Relaxed structures: Ru2Pt

Shear strain was applied to Ru2Pt between [001] and [010]. The strain is the decrease of the right angle between them, in hundredths of a radian. Indices refer to the conventional cell of the ordered crystal (C2/m). On the hexagonal axes of the simpler crystal in which Ru and Pt aren't told apart, [001] is of the type <10-11> and [010] is of the type <11-20>. Only the atoms relaxed in the strained cells.

Ru2Pt (C2/m), relaxed in r2SCAN (VASP):
{"group": "C2/m", "cell": {"a": 9.995, "b": 2.729, "c": 6.421, "beta": 104.2}, "sites": [["Pt", "4i", 0.0251, 0.5, 0.301], ["Ru", "4i", 0.1473, 0, 0.0322], ["Ru", "4i", 0.2018, 0, 0.6436]]}

Ru2Pt (C2/m), +2.25% shear strain between [001] and [010], relaxed in r2SCAN (VASP):
{"group": "P-1", "cell": {"a": 2.729, "b": 5.173, "c": 6.422, "alpha": 103.36, "beta": 91.29, "gamma": 104.98}, "sites": [["Pt", "2i", 0.4716, 0.9499, 0.6989], ["Ru", "2i", 0.1458, 0.2945, 0.0321], ["Ru", "2i", 0.2021, 0.4038, 0.6438]]}

Ru2Pt (C2/m), +2.25% shear strain between [001] and [010], relaxed in PBEsol (VASP):
{"group": "P-1", "cell": {"a": 2.713, "b": 5.136, "c": 6.388, "alpha": 103.44, "beta": 91.29, "gamma": 105.0}, "sites": [["Pt", "2i", 0.4713, 0.949, 0.6987], ["Ru", "2i", 0.1452, 0.2933, 0.0317], ["Ru", "2i", 0.2015, 0.4024, 0.6433]]}

Ru2Pt (C2/m), +4.5% shear strain between [001] and [010], relaxed in r2SCAN (VASP):
{"group": "P-1", "cell": {"a": 2.73, "b": 5.166, "c": 6.423, "alpha": 103.03, "beta": 92.58, "gamma": 104.68}, "sites": [["Pt", "2i", 0.4678, 0.95, 0.6986], ["Ru", "2i", 0.1443, 0.2942, 0.0319], ["Ru", "2i", 0.2023, 0.4043, 0.6442]]}

Ru2Pt (C2/m), +4.5% shear strain between [001] and [010], relaxed in PBEsol (VASP):
{"group": "P-1", "cell": {"a": 2.713, "b": 5.129, "c": 6.389, "alpha": 103.11, "beta": 92.58, "gamma": 104.7}, "sites": [["Pt", "2i", 0.4679, 0.9491, 0.6983], ["Ru", "2i", 0.1437, 0.293, 0.0315], ["Ru", "2i", 0.2018, 0.4028, 0.6438]]}

Ru2Pt (C2/m), +6.75% shear strain between [001] and [010], relaxed in r2SCAN (VASP):
{"group": "P-1", "cell": {"a": 2.731, "b": 5.159, "c": 6.425, "alpha": 102.71, "beta": 93.87, "gamma": 104.39}, "sites": [["Pt", "2i", 0.4635, 0.9502, 0.6982], ["Ru", "2i", 0.1429, 0.2937, 0.0315], ["Ru", "2i", 0.2021, 0.405, 0.645]]}

Ru2Pt (C2/m), +6.75% shear strain between [001] and [010], relaxed in PBEsol (VASP):
{"group": "P-1", "cell": {"a": 2.714, "b": 5.122, "c": 6.391, "alpha": 102.78, "beta": 93.87, "gamma": 104.41}, "sites": [["Pt", "2i", 0.4641, 0.9492, 0.6979], ["Ru", "2i", 0.1422, 0.2925, 0.0311], ["Ru", "2i", 0.2018, 0.4035, 0.6446]]}
